Relaxed structures: NaSnAs

In NaSnAs, every Na atom was replaced by K or Rb. Each began in the structure of NaSnAs, and the atoms and the lattice relaxed within its symmetry.

NaSnAs (P3m1), relaxed in PBEsol (VASP):
{"group": "P3m1", "cell": {"a": 3.982, "c": 5.928}, "sites": [["As", "1c", "2/3", "1/3", 0.6709], ["Na", "1a", 0, 0, 0.0024], ["Sn", "1b", "1/3", "2/3", 0.4361]]}

NaSnAs (P3m1), relaxed in WC (GPAW):
{"group": "P3m1", "cell": {"a": 3.983, "c": 5.938}, "sites": [["As", "1c", "2/3", "1/3", 0.6704], ["Na", "1a", 0, 0, 0.0028], ["Sn", "1b", "1/3", "2/3", 0.4363]]}

NaSnAs (P3m1), relaxed in vdW-DF (SIESTA):
{"group": "P3m1", "cell": {"a": 4.166, "c": 6.008}, "sites": [["As", "1c", "2/3", "1/3", 0.6758], ["Na", "1a", 0, 0, 0.9969], ["Sn", "1b", "1/3", "2/3", 0.4369]]}

KSnAs (P3m1), relaxed in PBEsol (VASP):
{"group": "P3m1", "cell": {"a": 4.099, "c": 6.421}, "sites": [["As", "1c", "2/3", "1/3", 0.6556], ["K", "1a", 0, 0, 0.0065], ["Sn", "1b", "1/3", "2/3", 0.4474]]}

KSnAs (P3m1), relaxed in vdW-DF (SIESTA):
{"group": "P3m1", "cell": {"a": 4.293, "c": 6.501}, "sites": [["As", "1c", "2/3", "1/3", 0.6574], ["K", "1a", 0, 0, 0.0057], ["Sn", "1b", "1/3", "2/3", 0.4464]]}

RbSnAs (P3m1), relaxed in PBEsol (VASP):
{"group": "P3m1", "cell": {"a": 4.149, "c": 6.631}, "sites": [["As", "1c", "2/3", "1/3", 0.6498], ["Rb", "1a", 0, 0, 0.0081], ["Sn", "1b", "1/3", "2/3", 0.4516]]}

RbSnAs (P3m1), relaxed in WC (GPAW):
{"group": "P3m1", "cell": {"a": 4.145, "c": 6.628}, "sites": [["As", "1c", "2/3", "1/3", 0.6498], ["Rb", "1a", 0, 0, 0.0083], ["Sn", "1b", "1/3", "2/3", 0.4514]]}

RbSnAs (P3m1), relaxed in vdW-DF (SIESTA):
{"group": "P3m1", "cell": {"a": 4.35, "c": 6.751}, "sites": [["As", "1c", "2/3", "1/3", 0.6505], ["Rb", "1a", 0, 0, 0.0078], ["Sn", "1b", "1/3", "2/3", 0.4512]]}
